Relaxed structures: HfAuAl

One point defect at a time was put into HfAuAl: Al vacancy; Hf vacancy; Au interstitial. The perfect cell has 36 atoms. Its lattice was held, and the atoms relaxed.

HfAuAl (P63/mmc), relaxed in PBEsol (VASP):
{"group": "P6_3/mmc", "cell": {"a": 4.446, "c": 6.143}, "sites": [["Al", "2d", "1/3", "2/3", 0.75], ["Au", "2c", "1/3", "2/3", 0.25], ["Hf", "2a", 0, 0, 0]]}

A neutral Al vacancy in HfAuAl (P63/mmc), 36-atom cell, relaxed in r2SCAN (VASP) (doubtful: the cell's symmetry or starting geometry may have kept it from a lower structure):
{"group": "P-62m", "cell": {"a": 7.653, "c": 12.657}, "sites": [["Al", "1b", 0, 0, 0.5], ["Al", "2c", "1/3", "2/3", 0], ["Al", "2d", "1/3", "2/3", 0.5], ["Al", "6i", 0, 0.3374, 0.234], ["Au", "2e", 0, 0, 0.2747], ["Au", "3f", 0, 0.3316, 0], ["Au", "3g", 0, 0.3353, 0.5], ["Au", "4h", "1/3", "2/3", 0.2565], ["Hf", "6i", 0, 0.6662, 0.3706], ["Hf", "6i", 0, 0.6853, 0.1174]]}

A neutral Al vacancy in HfAuAl (P63/mmc), 36-atom cell, relaxed in PBEsol (VASP) (doubtful: the cell's symmetry or starting geometry may have kept it from a lower structure):
{"group": "P-62m", "cell": {"a": 7.701, "c": 12.286}, "sites": [["Al", "1b", 0, 0, 0.5], ["Al", "2c", "1/3", "2/3", 0], ["Al", "2d", "1/3", "2/3", 0.5], ["Al", "6i", 0, 0.3382, 0.2329], ["Au", "2e", 0, 0, 0.2755], ["Au", "3f", 0, 0.3351, 0], ["Au", "3g", 0, 0.3347, 0.5], ["Au", "4h", "1/3", "2/3", 0.2588], ["Hf", "6i", 0, 0.666, 0.369], ["Hf", "6i", 0, 0.6872, 0.1168]]}

A neutral Hf vacancy in HfAuAl (P63/mmc), 36-atom cell, relaxed in r2SCAN (VASP) (doubtful: the cell's symmetry or starting geometry may have kept it from a lower structure):
{"group": "P-31m", "cell": {"a": 7.653, "c": 12.657}, "sites": [["Al", "6k", 0, 0.3143, 0.9091], ["Al", "6k", 0, 0.3334, 0.3642], ["Au", "6k", 0, 0.3338, 0.6128], ["Au", "6k", 0, 0.3356, 0.1381], ["Hf", "1b", 0, 0, 0.5], ["Hf", "2c", "1/3", "2/3", 0], ["Hf", "2d", "1/3", "2/3", 0.5], ["Hf", "2e", 0, 0, 0.2412], ["Hf", "4h", "1/3", "2/3", 0.2399]]}

A neutral Hf vacancy in HfAuAl (P63/mmc), 36-atom cell, relaxed in PBEsol (VASP) (doubtful: the cell's symmetry or starting geometry may have kept it from a lower structure):
{"group": "P-31m", "cell": {"a": 7.701, "c": 12.286}, "sites": [["Al", "6k", 0, 0.3155, 0.9058], ["Al", "6k", 0, 0.3325, 0.3651], ["Au", "6k", 0, 0.3344, 0.6133], ["Au", "6k", 0, 0.3366, 0.1379], ["Hf", "1b", 0, 0, 0.5], ["Hf", "2c", "1/3", "2/3", 0], ["Hf", "2d", "1/3", "2/3", 0.5], ["Hf", "2e", 0, 0, 0.2415], ["Hf", "4h", "1/3", "2/3", 0.2403]]}

A neutral Au interstitial in HfAuAl (P63/mmc), 36-atom cell, relaxed in r2SCAN (VASP) (doubtful: the cell's symmetry or starting geometry may have kept it from a lower structure):
{"group": "C2/m", "cell": {"a": 7.653, "b": 13.256, "c": 12.657, "beta": 90.0}, "sites": [["Al", "4i", 0.1671, 0, 0.12], ["Al", "4i", 0.1676, 0, 0.6663], ["Al", "8j", 0.1686, 0.3341, 0.1183], ["Al", "8j", 0.1695, 0.3372, 0.6297], ["Au", "2c", 0, 0, 0.5], ["Au", "4i", 0.1655, 0, 0.8785], ["Au", "4i", 0.1793, 0, 0.3271], ["Au", "8j", 0.1648, 0.3321, 0.8839], ["Au", "8j", 0.1735, 0.3377, 0.3705], ["Hf", "2b", 0, 0.5, 0], ["Hf", "2d", 0, 0.5, 0.5], ["Hf", "4g", 0, 0.164, 0], ["Hf", "4h", 0, 0.1964, 0.5], ["Hf", "4i", 0.0013, 0.5, 0.2434], ["Hf", "8j", 0.0018, 0.176, 0.2457]]}

A neutral Au interstitial in HfAuAl (P63/mmc), 36-atom cell, relaxed in PBEsol (VASP) (doubtful: the cell's symmetry or starting geometry may have kept it from a lower structure):
{"group": "C2/m", "cell": {"a": 7.701, "b": 13.339, "c": 12.286, "beta": 90.0}, "sites": [["Al", "4i", 0.1667, 0, 0.6141], ["Al", "4i", 0.1713, 0, 0.1671], ["Al", "8j", 0.169, 0.3345, 0.6227], ["Al", "8j", 0.1697, 0.3372, 0.1282], ["Au", "2a", 0, 0, 0], ["Au", "4i", 0.1648, 0, 0.382], ["Au", "4i", 0.1804, 0, 0.825], ["Au", "8j", 0.1648, 0.3321, 0.3827], ["Au", "8j", 0.1728, 0.3376, 0.8706], ["Hf", "2b", 0, 0.5, 0], ["Hf", "2d", 0, 0.5, 0.5], ["Hf", "4g", 0, 0.1947, 0], ["Hf", "4h", 0, 0.1682, 0.5], ["Hf", "4i", 0.0001, 0.5, 0.2562], ["Hf", "8j", 0.0028, 0.174, 0.7475]]}
